Crystal record: B3Nb3N8 (P-6)

This crystal was derived from B3V3N8 (P-6; itself made from Si3N4 by substitution) by replacing V by Nb.

Method
VASP relaxed the cell in PBEsol, with PBE PAW potentials (B, N, Nb_sv), a 520 eV cutoff, Gaussian smearing of 0.1 eV. A copy was also relaxed with the machine-learned potential PET-OMAD-S.

Computing times, on virtual CPUs of a shared server
Method | k-points | Work | Runs | Total CPU time
PBEsol (VASP) | 5×5×11 | 5 cells of 14 atoms, relaxed | 40 | 65 min
PET-OMAD-S | n/a | 5 cells of 14 atoms, relaxed, some with phonons and elastic constants | 182 | 1.4 min
This crystal was computed as one of a series. A total includes any relaxation, mostly from another method's geometry, and further runs for band edges, spin states, other properties or references, whose cells and meshes can differ.

A machine-learned potential finds that this structure, once disturbed, distorts and gains at least 221 meV per atom.

Properties
Band gap (eV): PBEsol gives 0.95
Formation energy (eV/atom): PBEsol gives −0.630, PET-OMAD-S gives −0.622
Volume per atom (Å³): PBEsol gives 11.03, PET-OMAD-S gives 10.96
Harmonic-mean electron mass (m_e): PBEsol gives 1.034
Harmonic-mean hole mass (m_e): PBEsol gives 1.09

In PBEsol the gap is indirect; the valence edge is mainly N p; the conduction edge is mainly Nb d.

Stability
At 0 K, PET-OMAD-S finds it unstable, with imaginary vibration at the zone centre (down to 302i cm⁻¹).

Structure
data_B3Nb3N8
_symmetry_space_group_name_H-M 'P-6'
_symmetry_Int_Tables_number 174
_cell_length_a 7.618
_cell_length_b 7.618
_cell_length_c 3.073
_cell_angle_alpha 90
_cell_angle_beta 90
_cell_angle_gamma 120
loop_
_atom_site_label
_atom_site_fract_x
_atom_site_fract_y
_atom_site_fract_z
B1 0.1974 0.444 0.5
N1 0.3333 0.6667 0.5
N2 0.6667 0.3333 0
N3 0.2943 0.3082 0.5
N4 0.0625 0.3643 0
Nb1 0.3715 0.2134 0

Nb has 4 N at 1.89 to 1.96 Å; B has 4 N at 1.48 to 1.78 Å.